Relaxed structures: LiMnO4

The amount of Cr in LiMnO4 was varied, by putting it in place of one Mn atom in cells of 36 and 24 atoms. In each cell the atoms and the lattice relaxed.

Cr substituting for Mn in LiMnO4 (Cmcm), 16.7% Cr, spin-polarized, relaxed in HSE06:
{"group": "C2", "cell": {"a": 14.256, "b": 8.446, "c": 8.568, "beta": 117.61}, "sites": [["Cr", "2a", 0, 0.5794, 0], ["Li", "4c", 0.0826, 0.4134, 0.4186], ["Li", "4c", 0.0836, 0.9163, 0.9157], ["Li", "4c", 0.2484, 0.9128, 0.7508], ["Mn", "2b", 0, 0.7665, 0.5], ["Mn", "4c", 0.1658, 0.2664, 0.833], ["Mn", "4c", 0.1681, 0.0659, 0.3358], ["O", "4c", 0.0643, 0.6592, 0.4346], ["O", "4c", 0.0661, 0.6845, 0.9344], ["O", "4c", 0.0797, 0.4532, 0.1594], ["O", "4c", 0.0797, 0.8755, 0.6578], ["O", "4c", 0.0867, 0.3746, 0.6734], ["O", "4c", 0.0887, 0.9577, 0.1775], ["O", "4c", 0.1008, 0.1601, 0.8979], ["O", "4c", 0.1033, 0.173, 0.4004], ["O", "4c", 0.2306, 0.1584, 0.7693], ["O", "4c", 0.2326, 0.1728, 0.2705], ["O", "4c", 0.2447, 0.3759, 0.9907], ["O", "4c", 0.2476, 0.9573, 0.4946]]}

Cr substituting for Mn in LiMnO4 (Cmcm), 16.7% Cr, spin-polarized, relaxed in PBEsol:
{"group": "C2", "cell": {"a": 13.935, "b": 8.358, "c": 8.411, "beta": 116.85}, "sites": [["Cr", "2a", 0, 0.5671, 0], ["Li", "4c", 0.0812, 0.4167, 0.4126], ["Li", "4c", 0.0842, 0.913, 0.9152], ["Li", "4c", 0.2482, 0.4156, 0.2457], ["Mn", "2b", 0, 0.7731, 0.5], ["Mn", "4c", 0.1658, 0.271, 0.8324], ["Mn", "4c", 0.1679, 0.0612, 0.3352], ["O", "4c", 0.0673, 0.6637, 0.4326], ["O", "4c", 0.0689, 0.677, 0.9317], ["O", "4c", 0.0813, 0.8846, 0.6616], ["O", "4c", 0.0827, 0.4481, 0.1655], ["O", "4c", 0.0848, 0.3824, 0.6705], ["O", "4c", 0.0868, 0.9501, 0.1736], ["O", "4c", 0.0986, 0.1609, 0.8997], ["O", "4c", 0.1007, 0.1706, 0.4027], ["O", "4c", 0.2334, 0.1624, 0.765], ["O", "4c", 0.2352, 0.1702, 0.2674], ["O", "4c", 0.2464, 0.3828, 0.9942], ["O", "4c", 0.249, 0.9495, 0.4973]]}

Cr substituting for Mn in LiMnO4 (Cmcm), 16.7% Cr, spin-polarized, relaxed in r2SCAN:
{"group": "C2", "cell": {"a": 13.794, "b": 8.329, "c": 8.367, "beta": 115.83}, "sites": [["Cr", "2a", 0, 0.5703, 0], ["Li", "4c", 0.083, 0.4143, 0.4177], ["Li", "4c", 0.0835, 0.9163, 0.9164], ["Li", "4c", 0.249, 0.9136, 0.7513], ["Mn", "2b", 0, 0.7731, 0.5], ["Mn", "4c", 0.1659, 0.2728, 0.8328], ["Mn", "4c", 0.1678, 0.0594, 0.3352], ["O", "4c", 0.0682, 0.6637, 0.4322], ["O", "4c", 0.0693, 0.6786, 0.9309], ["O", "4c", 0.0802, 0.8849, 0.6601], ["O", "4c", 0.0814, 0.4456, 0.1628], ["O", "4c", 0.0859, 0.3838, 0.6716], ["O", "4c", 0.0876, 0.9484, 0.1749], ["O", "4c", 0.0977, 0.1644, 0.9015], ["O", "4c", 0.0996, 0.1685, 0.4033], ["O", "4c", 0.2339, 0.1626, 0.7652], ["O", "4c", 0.2357, 0.1685, 0.2667], ["O", "4c", 0.246, 0.385, 0.9923], ["O", "4c", 0.2482, 0.9479, 0.4959]]}

Cr substituting for Mn in LiMnO4 (Cmcm), 25% Cr, spin-polarized, relaxed in HSE06:
{"group": "Imm2", "cell": {"a": 5.496, "b": 13.193, "c": 8.466}, "sites": [["Cr", "2b", 0, 0.5, 0.3371], ["Li", "4d", 0, 0.1294, 0.0063], ["Li", "4d", 0, 0.3749, 0.0007], ["Mn", "2a", 0, 0, 0.3499], ["Mn", "4d", 0, 0.2502, 0.6514], ["O", "4c", 0.237, 0, 0.458], ["O", "4c", 0.2392, 0.5, 0.4624], ["O", "4d", 0, 0.097, 0.2431], ["O", "4d", 0, 0.1537, 0.7593], ["O", "4d", 0, 0.3473, 0.7576], ["O", "4d", 0, 0.4014, 0.2321], ["O", "8e", 0.2369, 0.25, 0.5427]]}

Cr substituting for Mn in LiMnO4 (Cmcm), 25% Cr, spin-polarized, relaxed in PBEsol:
{"group": "Imm2", "cell": {"a": 5.415, "b": 12.848, "c": 8.364}, "sites": [["Cr", "2b", 0, 0.5, 0.3523], ["Li", "4d", 0, 0.1219, 0.0002], ["Li", "4d", 0, 0.3739, 0.0051], ["Mn", "2a", 0, 0, 0.3569], ["Mn", "4d", 0, 0.252, 0.6436], ["O", "4c", 0.2435, 0, 0.4682], ["O", "4c", 0.2493, 0.5, 0.4688], ["O", "4d", 0, 0.1011, 0.2479], ["O", "4d", 0, 0.1489, 0.7483], ["O", "4d", 0, 0.3508, 0.7573], ["O", "4d", 0, 0.3966, 0.2417], ["O", "8e", 0.2434, 0.2537, 0.5321]]}

Cr substituting for Mn in LiMnO4 (Cmcm), 25% Cr, spin-polarized, relaxed in r2SCAN:
{"group": "Imm2", "cell": {"a": 5.485, "b": 12.661, "c": 8.345}, "sites": [["Cr", "2b", 0, 0.5, 0.3464], ["Li", "4d", 0, 0.1283, 0.0056], ["Li", "4d", 0, 0.3753, 0.0002], ["Mn", "2a", 0, 0, 0.3567], ["Mn", "4d", 0, 0.2496, 0.6446], ["O", "4c", 0.2398, 0, 0.4676], ["O", "4c", 0.2444, 0.5, 0.4705], ["O", "4d", 0, 0.1023, 0.2478], ["O", "4d", 0, 0.1481, 0.7554], ["O", "4d", 0, 0.3524, 0.7523], ["O", "4d", 0, 0.3963, 0.2382], ["O", "8e", 0.2396, 0.249, 0.5331]]}
